Crystal record: VFeGaC (P63mc)

This crystal was built from VMnGaC (P63mc) by replacing Mn by Fe.

The geometry is from PBEsol (VASP, 520 eV cutoff) under symmetry constraints. Values from the machine-learned potential MACE-MPA-0 follow a separate relaxation.

Computing times, on virtual CPUs of a shared Intel Xeon server
Method | k-points | One run
PBEsol (VASP) | 15×15×3 | not given
r2SCAN+rVV10 (VASP) | 15×15×3 | not given
MACE-MPA-0 | n/a | under 1 s on 1 CPU
PBEsol+DMFT (w2dynamics) | 20×20×4 | 13 min on 8 CPUs
One run is the wall time to compute the 8-atom cell from scratch, at fixed geometry with those k-points, plus any analysis of its bands, orbitals and charges, which differs between methods. DMFT's k-points and times are for primitive cells, which can have fewer atoms, and one run covers its bands and all the iterations of its loop.

The formation energy's elemental references include diamond-cubic C. The anisotropy is the energy with the spins across an axis, as a mean over such directions, less that with them along it. Here that axis is the crystal's main axis of symmetry. It is the spin-orbit part alone, with no dipolar or shape energy, for a perfectly ordered crystal at 0 K, from the magnetic force theorem on a finer k-mesh than the one listed (in the first method, 26×26×5). In tests on 17 metals, PBEsol gave the measured sign for 16, but came within a factor of two for only 10. Bulk VFeGaC was computed with parallel spins. At its relaxed geometry under PBEsol, one antiparallel start ends about 50 meV per magnetic atom higher, and no other order was tried.

data_VFeGaC
_symmetry_space_group_name_H-M 'P63mc'
_symmetry_Int_Tables_number 186
_cell_length_a 2.901
_cell_length_b 2.901
_cell_length_c 12.143
_cell_angle_alpha 90
_cell_angle_beta 90
_cell_angle_gamma 120
loop_
_atom_site_label
_atom_site_fract_x
_atom_site_fract_y
_atom_site_fract_z
C1 0 0 0.4094
V1 0.6667 0.3333 0.4995
Fe1 0.3333 0.6667 0.3318
Ga1 0.6667 0.3333 0.1707

Property | PBEsol | MACE-MPA-0
Formation energy (eV/atom) | −0.321 | −0.199
Spin moment per atom (μB) | 0.45 | n/a
Volume per atom (Å³) | 11.06 | 11.35
Magnetocrystalline anisotropy (positive for an easy axis), in meV/atom | −0.003 | n/a

It has no band gap in PBEsol, and the states at the Fermi level are mainly Fe d and V d. LDA in the program GPAW has no result, as it didn't converge within the allowed steps. OFR2 in the program VASP has no result, as it failed a test of convergence. Dynamical mean-field theory (PBEsol+DMFT in w2dynamics; U = 6.6 eV and J = 0.82 eV on Fe d; U = 4.9 eV and J = 0.64 eV on V d) describes the paramagnet at 600 K. Such results depend on U and J. The paramagnet is a metal whose quasiparticles are damped, so its mass enhancement is rough. It has a mass enhancement of 1.8 and unscreened d moments of up to 0.8 μB.

At 0 K, MACE-MPA-0 finds no imaginary vibration in a supercell of 32 atoms.